Relaxed structures: Hf4NbS10

Sheets with different numbers of layers were taken from layered Hf4NbS10, stacked as in the bulk. Each sheet stands free in vacuum, and its atoms and in-plane lattice relaxed.

Hf4NbS10 (C2/m), relaxed in rVV10:
{"group": "C2/m", "cell": {"a": 13.298, "b": 3.61, "c": 13.83, "beta": 93.24}, "sites": [["Hf", "4i", 0.0985, 0.5, 0.804], ["Hf", "4i", 0.1987, 0, 0.6009], ["Nb", "2a", 0, 0, 0], ["S", "4i", 0.0373, 0, 0.1799], ["S", "4i", 0.0647, 0.5, 0.6189], ["S", "4i", 0.1323, 0.5, 0.9878], ["S", "4i", 0.1669, 0, 0.416], ["S", "4i", 0.2325, 0, 0.7864]]}

A sheet of Hf4NbS10 (C2/m), 1 layer, relaxed in r2SCAN+D3(BJ):
15
Lattice="3.5794 0 0 -1.7897 15.5469 0 0 0 15.9794" pbc="T T F"
S 1.79 0.973 6.547
S 0 4.1 6.545
S 1.79 7.249 6.544
S 0 10.403 6.529
S 1.79 13.543 6.507
Nb 0 0 7.99
Hf 1.79 3.056 7.999
Hf 0 6.198 7.997
Hf 1.79 9.349 7.982
Hf 0 12.491 7.98
S 1.79 5.144 9.45
S 0 8.298 9.435
S 1.79 11.447 9.434
S 0 14.574 9.433
S 0 2.004 9.472

A sheet of Hf4NbS10 (C2/m), 1 layer, relaxed in rVV10:
15
Lattice="3.6139 0 0 -1.807 15.6935 0 0 0 15.9794" pbc="T T F"
S 1.807 0.985 6.524
S 0 4.139 6.527
S 1.807 7.316 6.526
S 0 10.501 6.51
S 1.807 13.672 6.491
Nb 0 0 7.99
Hf 1.807 3.085 7.998
Hf 0 6.257 7.999
Hf 1.807 9.436 7.98
Hf 0 12.609 7.982
S 0 2.022 9.488
S 1.807 5.192 9.469
S 0 8.378 9.454
S 1.807 11.554 9.452
S 0 14.708 9.455

A sheet of Hf4NbS10 (C2/m), 2 layers, relaxed in r2SCAN+D3(BJ):
30
Lattice="3.5751 0 0 -1.7875 15.53 0 0 0 21.8351" pbc="T T F"
S 1.788 0.963 6.55
S 0 4.085 6.525
S 1.788 7.239 6.511
S 0 10.402 6.505
S 1.788 13.534 6.509
Hf 1.788 9.337 7.95
Hf 1.788 3.048 7.982
Hf 0 6.189 7.968
Hf 0 12.477 7.976
Nb 1.788 15.527 8.009
S 1.788 5.143 9.423
S 0 8.288 9.403
S 1.788 11.42 9.421
S 0 14.545 9.446
S 0 2.005 9.465
S 1.788 0.99 12.414
S 0 4.122 12.432
S 1.788 7.267 12.412
S 0 10.405 12.37
S 1.788 13.395 12.389
Nb 0 12.413 13.827
Hf 1.788 3.073 13.885
Hf 0 6.221 13.867
Hf 1.788 9.362 13.853
Hf 1.788 15.463 13.859
S 0 2.008 15.33
S 1.788 5.171 15.324
S 0 8.325 15.31
S 1.788 11.447 15.286
S 0 14.405 15.326

A sheet of Hf4NbS10 (C2/m), 2 layers, relaxed in rVV10:
30
Lattice="3.612 0 0 -1.806 15.6837 0 0 0 21.8351" pbc="T T F"
S 1.806 0.975 6.531
S 0 4.126 6.513
S 1.806 7.308 6.498
S 0 10.503 6.488
S 1.806 13.67 6.494
Hf 1.806 3.077 7.986
Hf 0 6.251 7.976
Hf 1.806 9.428 7.95
Hf 0 12.602 7.975
Nb -1.806 15.682 8.013
S 1.806 5.193 9.449
S 0 8.372 9.427
S 1.806 11.534 9.439
S 0 2.023 9.488
S 0 14.686 9.472
S 0 10.51 12.347
S 1.806 0.999 12.396
S 0 4.161 12.408
S 1.806 7.34 12.386
S 1.806 13.531 12.363
Hf 1.806 9.455 13.849
Nb 0 12.535 13.822
Hf 1.806 3.105 13.885
Hf 0 6.282 13.859
Hf 1.806 15.615 13.861
S 0 2.03 15.347
S 1.806 5.225 15.337
S 0 8.407 15.322
S 1.806 11.558 15.304
S 0 14.546 15.341
